Cd10SSe9 (Cm)

The starting structure is that of Cd5STe4 (R3m), with Te replaced by Se and half of the S replaced by Se in one ordered arrangement.

We optimised the atoms and lattice with plane-wave PBEsol in our DFT code, keeping the symmetry. We then ran the hybrid HSE06@PBE (GPAW) on the result. For comparison we relaxed it with the machine-learned potential SevenNet-0.

Computing times, on virtual CPUs of a shared Intel Xeon (Granite Rapids) server
Method | k-points | One run
PBEsol (our DFT code) | 5×3×1 | 2.3 min on 4 CPUs
r2SCAN (our DFT code) | 5×3×1 | 2.1 min on 2 CPUs
HSE06@PBE (GPAW) | 3×2×1 | not given
SevenNet-0 | n/a | under 1 s on 1 CPU
One run is the wall time to compute the 20-atom cell from scratch, at fixed geometry with those k-points, plus any analysis of its bands, orbitals and charges, which differs between methods.

The formation energy's elemental references include the S8 molecule.

The crystal is monoclinic (Cm). Its primitive cell in POSCAR format:
Cd10SSe9
1.0
-0.0001 4.2872 0.0015
7.4124 0.0003 0.005
-1.2552 -2.1376 -17.471
S Se Cd
1 9 10
Direct
0.9245 0.9738 0.8491
0.4246 0.4759 0.8492
0.826 0.2738 0.652
0.225 0.0755 0.4501
0.1244 0.375 0.2489
0.5237 0.1719 0.0473
0.3266 0.7775 0.6532
0.726 0.5749 0.4519
0.6249 0.8748 0.2499
0.0241 0.6771 0.0482
0.4997 0.4992 0.9995
0.9014 0.2913 0.8028
0.3001 0.1003 0.6002
0.1998 0.4011 0.3996
0.5991 0.1986 0.1982
0.997 0.9994 0.994
0.402 0.8097 0.804
0.8015 0.6006 0.603
0.7002 0.8989 0.4004
0.0993 0.7008 0.1986

Method | Band gap (eV) | Formation energy (eV/atom) | Volume per atom (Å³) | Bulk modulus (GPa)
PBEsol | 0.50 | −0.572 | 27.76 | n/a
HSE06@PBE | 1.42 | n/a | n/a | n/a
SevenNet-0 | n/a | −0.631 | 29.58 | 45

In PBEsol the gap is direct; the valence edge is mainly Se p; the conduction edge is mainly Cd s and Se s.

At 0 K, SevenNet-0 finds no imaginary vibration in a supercell of 40 atoms.